Crystal record: CuZn2Al (I-4m2)

The starting structure is a calculated one from the Alexandria database (agm003168718).

Our DFT code relaxed the cell in r2SCAN, with our DFT code's soft PAW datasets, plane waves to 500 eV, Gaussian smearing of 0.1 eV. A copy was also relaxed with the hybrid HSE06 (our DFT code).

Computing times, on virtual CPUs of a shared AMD EPYC server
Method | k-points | One run
r2SCAN (our DFT code) | 13×13×13 | 52 s on 1 CPU
r2SCAN+SOC (our DFT code) | 13×13×13 | 2 min on 1 CPU
TM (VASP) | 13×13×13 | not given
HSE06 (our DFT code) | 11×11×11 | 40 s on 8 CPUs
One run is the wall time to compute the 4-atom cell from scratch, at fixed geometry with those k-points, plus any analysis of its bands, orbitals and charges, which differs between methods.

The plasma energy is the unscreened one, from the bands' slopes on the Fermi surface, which was sampled on a fine grid of its own, and not on the k-mesh. It is not the plasmon's energy, which is shifted by transitions between bands. Among metals that have been measured, Drude fits to optical data mostly come within 10% of such values for simple and noble metals. They are up to about 40% lower for transition metals and their compounds, and lower still for strongly correlated ones. The mean over directions is a root mean square. The resistivity is only the part that phonons cause in a perfect, ordered crystal, by the Boltzmann equation with harmonic phonons and no thermal expansion. In tests, half of 74 compounds measured 1.1 to 2 times r2SCAN's value, or 1.2 to 2.1 times PBEsol's, in part from their defects. A quarter measured more, carbides often several times as much, and a few about a third less than was computed. The mean over directions is the inverse of the mean conductivity, and is near a polycrystal's value. HSE06 tends to make a metal's bands too wide and its moments too large, so a GGA is often nearer to measurement.

Tetragonal, I-4m2 (No. 119), with a = 3.798 Å, c = 7.589 Å
Al 2c (0, 1/2, 1/4)
Cu 2a (0, 0, 0)
Zn 2b (0, 0, 1/2), 2d (1/2, 0, 1/4)

At 0 K, r2SCAN finds no imaginary vibration in a supercell of 500 atoms.

Method | Formation energy (eV/atom) | Volume per atom (Å³) | Resistivity from phonons at 300 K (mean over directions), in μΩ cm | Drude plasma energy (mean over directions), in eV
r2SCAN | −0.027 | 13.69 | 6.00 | 9.13
HSE06 | −0.018 | 14.31 | n/a | n/a

It has no band gap in r2SCAN. It has none in HSE06 either.